Computed properties of Cu2HgTe2 (Pmmn)

Cu2HgTe2 was modelled from In2HgTe2 (P21/m) by replacing In by Cu.

How was it computed?
PBEsol: plane-wave DFT, gave the structure
HSE06: hybrid DFT, relaxed for itself
PET-OMat-S: machine-learned potential, relaxed for itself
r2SCAN: meta-GGA DFT, relaxed for itself

Computing times, on virtual CPUs of a shared AMD EPYC server
Method | k-points | One run
PBEsol | 6×9×3 | 52 s on 1 CPU
r2SCAN | 6×9×3 | 75 s on 1 CPU
HSE06 | 6×9×3 | 85 s on 8 CPUs
PET-OMat-S | n/a | under 1 s on 1 CPU
One run is the wall time to compute the 10-atom cell from scratch, at fixed geometry with those k-points, plus any analysis of its bands, orbitals and charges, which differs between methods.

HSE06 tends to make a metal's bands too wide and its moments too large, so a GGA is often nearer to measurement. The density of states is a broadened average over interpolated bands, and can be 20% or more from the value at the Fermi level itself.

Where are the atoms?
{"space_group": "Pmmn (No. 59, origin choice 1)", "abc_angstrom": [3.856, 5.372, 10.301], "angles": [90, 90, 90], "sites": [["Cu", "2a", 0, 0, 0.3956], ["Cu", "2a", 0, 0, 0.7628], ["Te", "2b", 0, 0.5, 0.4186], ["Te", "2b", 0.5, 0, 0.2234], ["Hg", "2b", 0, 0.5, 0.0617]]}

What does the calculation predict?
Formation energy (eV/atom): PBEsol gives 0.052, HSE06 gives 0.014, PET-OMat-S gives 0.047, r2SCAN gives 0.046
Volume per atom (Å³): PBEsol gives 21.34, HSE06 gives 22.32, PET-OMat-S gives 22.65, r2SCAN gives 22.29
Density of states at E_F (states/eV per atom): PBEsol gives 0.37, HSE06 gives 0.34, r2SCAN gives 0.39
Highest phonon at Γ (cm⁻¹): PBEsol gives 169, PET-OMat-S gives 159, r2SCAN gives 156

It has no band gap in PBEsol. It has none in HSE06 either. With 8×11×4 k-points in place of 6×9×3, PBEsol gives a density of states at E_F of 0.41 states/eV per atom. The hybrid HISS in a DFT program has no result, as its relaxation didn't settle in 14 steps.

What is known of its stability?
At 0 K, PBEsol finds it unstable against strain. In PBEsol it is unstable against its elements.